Relaxed structures: ZrV3Mo2N6

One point defect at a time was put into ZrV3Mo2N6: V vacancy (site 2 of 3); Zr vacancy; C interstitial. The perfect cell has 48 atoms. Its lattice was held, and the atoms relaxed.

ZrV3Mo2N6 (P3m1), relaxed in PBEsol:
{"group": "P3m1", "cell": {"a": 2.817, "c": 16.515}, "sites": [["Mo", "1a", 0, 0, 0.4952], ["Mo", "1a", 0, 0, 0.6665], ["N", "1b", "1/3", "2/3", 0.2536], ["N", "1b", "1/3", "2/3", 0.5806], ["N", "1b", "1/3", "2/3", 0.9045], ["N", "1c", "2/3", "1/3", 0.1003], ["N", "1c", "2/3", "1/3", 0.408], ["N", "1c", "2/3", "1/3", 0.7527], ["V", "1a", 0, 0, 0.1737], ["V", "1a", 0, 0, 0.3313], ["V", "1a", 0, 0, 0.8311], ["Zr", "1a", 0, 0, 0.0027]]}

A neutral V vacancy (site 2 of 3) in ZrV3Mo2N6 (P3m1), 48-atom cell, relaxed in r2SCAN:
{"group": "P3m1", "cell": {"a": 5.684, "c": 16.551}, "sites": [["Mo", "1a", 0, 0, 0.4843], ["Mo", "1a", 0, 0, 0.6628], ["Mo", "3d", 0.0219, 0.511, 0.4933], ["Mo", "3d", 0.51, 0.02, 0.6657], ["N", "1b", "1/3", "2/3", 0.1017], ["N", "1b", "1/3", "2/3", 0.4023], ["N", "1b", "1/3", "2/3", 0.749], ["N", "1c", "2/3", "1/3", 0.2528], ["N", "1c", "2/3", "1/3", 0.5741], ["N", "1c", "2/3", "1/3", 0.9035], ["N", "3d", 0.166, 0.332, 0.5806], ["N", "3d", 0.1669, 0.3337, 0.905], ["N", "3d", 0.1715, 0.343, 0.2514], ["N", "3d", 0.3319, 0.1659, 0.1043], ["N", "3d", 0.3321, 0.166, 0.7533], ["N", "3d", 0.3402, 0.1701, 0.4097], ["V", "1a", 0, 0, 0.1834], ["V", "1a", 0, 0, 0.8296], ["V", "3d", 0.0111, 0.5056, 0.1761], ["V", "3d", 0.0137, 0.5068, 0.8313], ["V", "3d", 0.5098, 0.0197, 0.3315], ["Zr", "1a", 0, 0, 0.007], ["Zr", "3d", 0.5007, 0.0013, 0.0039]]}

A neutral V vacancy (site 2 of 3) in ZrV3Mo2N6 (P3m1), 48-atom cell, relaxed in PBEsol:
{"group": "P3m1", "cell": {"a": 5.635, "c": 16.515}, "sites": [["Mo", "1a", 0, 0, 0.4853], ["Mo", "1a", 0, 0, 0.6631], ["Mo", "3d", 0.0075, 0.5038, 0.4933], ["Mo", "3d", 0.5022, 0.0045, 0.6655], ["N", "1b", "1/3", "2/3", 0.1006], ["N", "1b", "1/3", "2/3", 0.4056], ["N", "1b", "1/3", "2/3", 0.7514], ["N", "1c", "2/3", "1/3", 0.2543], ["N", "1c", "2/3", "1/3", 0.5786], ["N", "1c", "2/3", "1/3", 0.9047], ["N", "3d", 0.1659, 0.3318, 0.5801], ["N", "3d", 0.1668, 0.3335, 0.905], ["N", "3d", 0.1718, 0.3437, 0.2521], ["N", "3d", 0.3319, 0.166, 0.1033], ["N", "3d", 0.3335, 0.1667, 0.7525], ["N", "3d", 0.3397, 0.1699, 0.4089], ["V", "1a", 0, 0, 0.182], ["V", "1a", 0, 0, 0.8302], ["V", "3d", 0.0028, 0.5014, 0.8312], ["V", "3d", 0.0093, 0.5047, 0.1757], ["V", "3d", 0.5023, 0.0047, 0.3306], ["Zr", "1a", 0, 0, 0.0059], ["Zr", "3d", 0.5003, 0.0006, 0.004]]}

A neutral Zr vacancy in ZrV3Mo2N6 (P3m1), 48-atom cell, relaxed in r2SCAN:
{"group": "P3m1", "cell": {"a": 5.684, "c": 16.551}, "sites": [["Mo", "1a", 0, 0, 0.495], ["Mo", "1a", 0, 0, 0.6695], ["Mo", "3d", 0.5019, 0.0038, 0.6679], ["Mo", "3d", 0.5025, 0.0051, 0.4949], ["N", "1b", "1/3", "2/3", 0.0997], ["N", "1b", "1/3", "2/3", 0.407], ["N", "1b", "1/3", "2/3", 0.7546], ["N", "1c", "2/3", "1/3", 0.2523], ["N", "1c", "2/3", "1/3", 0.5811], ["N", "1c", "2/3", "1/3", 0.9059], ["N", "3d", 0.1658, 0.3316, 0.251], ["N", "3d", 0.167, 0.3339, 0.5814], ["N", "3d", 0.17, 0.3401, 0.906], ["N", "3d", 0.3307, 0.1653, 0.7562], ["N", "3d", 0.3323, 0.1662, 0.4058], ["N", "3d", 0.3406, 0.1703, 0.0987], ["V", "1a", 0, 0, 0.1631], ["V", "1a", 0, 0, 0.3279], ["V", "1a", 0, 0, 0.8414], ["V", "3d", 0.0024, 0.5012, 0.8323], ["V", "3d", 0.0092, 0.5046, 0.3296], ["V", "3d", 0.5049, 0.0099, 0.1728], ["Zr", "3d", 0.0005, 0.5002, 0.0033]]}

A neutral Zr vacancy in ZrV3Mo2N6 (P3m1), 48-atom cell, relaxed in PBEsol:
{"group": "P3m1", "cell": {"a": 5.635, "c": 16.515}, "sites": [["Mo", "1b", "1/3", "2/3", 0.4953], ["Mo", "1b", "1/3", "2/3", 0.669], ["Mo", "3d", 0.3318, 0.1659, 0.6677], ["Mo", "3d", 0.3322, 0.1661, 0.4952], ["N", "1a", 0, 0, 0.2525], ["N", "1a", 0, 0, 0.5809], ["N", "1a", 0, 0, 0.906], ["N", "1c", "2/3", "1/3", 0.0992], ["N", "1c", "2/3", "1/3", 0.4075], ["N", "1c", "2/3", "1/3", 0.7537], ["N", "3d", 0.0016, 0.5008, 0.2516], ["N", "3d", 0.1629, 0.3259, 0.0986], ["N", "3d", 0.1669, 0.3338, 0.4073], ["N", "3d", 0.1677, 0.3354, 0.7546], ["N", "3d", 0.5001, 0.0002, 0.5813], ["N", "3d", 0.5034, 0.0068, 0.9058], ["V", "1b", "1/3", "2/3", 0.1647], ["V", "1b", "1/3", "2/3", 0.3285], ["V", "1b", "1/3", "2/3", 0.8395], ["V", "3d", 0.3273, 0.1637, 0.1726], ["V", "3d", 0.3352, 0.1676, 0.8322], ["V", "3d", 0.3377, 0.1688, 0.33], ["Zr", "3d", 0.3335, 0.1668, 0.0031]]}

A neutral C interstitial in ZrV3Mo2N6 (P3m1), 48-atom cell, relaxed in r2SCAN:
{"group": "P3m1", "cell": {"a": 5.684, "c": 16.551}, "sites": [["C", "1a", 0, 0, 0.911], ["Mo", "1c", "2/3", "1/3", 0.4945], ["Mo", "1c", "2/3", "1/3", 0.6638], ["Mo", "3d", 0.1524, 0.3048, 0.6652], ["Mo", "3d", 0.1783, 0.3567, 0.495], ["N", "1a", 0, 0, 0.1074], ["N", "1a", 0, 0, 0.4138], ["N", "1a", 0, 0, 0.7548], ["N", "1b", "1/3", "2/3", 0.2575], ["N", "1b", "1/3", "2/3", 0.5867], ["N", "1b", "1/3", "2/3", 0.9101], ["N", "3d", 0.3012, 0.1506, 0.9036], ["N", "3d", 0.3326, 0.1663, 0.5778], ["N", "3d", 0.3334, 0.1667, 0.2554], ["N", "3d", 0.5003, 0.0006, 0.1037], ["N", "3d", 0.501, 0.0021, 0.4073], ["N", "3d", 0.5015, 0.003, 0.7488], ["V", "1c", "2/3", "1/3", 0.1774], ["V", "1c", "2/3", "1/3", 0.3329], ["V", "1c", "2/3", "1/3", 0.8244], ["V", "3d", 0.1562, 0.3125, 0.333], ["V", "3d", 0.1732, 0.3463, 0.1783], ["V", "3d", 0.187, 0.3741, 0.8258], ["Zr", "1c", "2/3", "1/3", 0.0056], ["Zr", "3d", 0.1672, 0.3345, 0.0106]]}

A neutral C interstitial in ZrV3Mo2N6 (P3m1), 48-atom cell, relaxed in PBEsol:
{"group": "P3m1", "cell": {"a": 5.635, "c": 16.515}, "sites": [["C", "1a", 0, 0, 0.9099], ["Mo", "1c", "2/3", "1/3", 0.4951], ["Mo", "1c", "2/3", "1/3", 0.6646], ["Mo", "3d", 0.1583, 0.3167, 0.6653], ["Mo", "3d", 0.1711, 0.3422, 0.4955], ["N", "1a", 0, 0, 0.1051], ["N", "1a", 0, 0, 0.4103], ["N", "1a", 0, 0, 0.7529], ["N", "1b", "1/3", "2/3", 0.2564], ["N", "1b", "1/3", "2/3", 0.5827], ["N", "1b", "1/3", "2/3", 0.9087], ["N", "3d", 0.3069, 0.1534, 0.9054], ["N", "3d", 0.3329, 0.1665, 0.2556], ["N", "3d", 0.3338, 0.1669, 0.5791], ["N", "3d", 0.5002, 0.0005, 0.103], ["N", "3d", 0.5003, 0.0007, 0.4084], ["N", "3d", 0.5013, 0.0025, 0.7499], ["V", "1c", "2/3", "1/3", 0.1766], ["V", "1c", "2/3", "1/3", 0.3329], ["V", "1c", "2/3", "1/3", 0.8256], ["V", "3d", 0.1642, 0.3284, 0.3332], ["V", "3d", 0.1682, 0.3364, 0.1775], ["V", "3d", 0.1829, 0.3658, 0.8263], ["Zr", "1c", "2/3", "1/3", 0.0055], ["Zr", "3d", 0.168, 0.336, 0.0098]]}
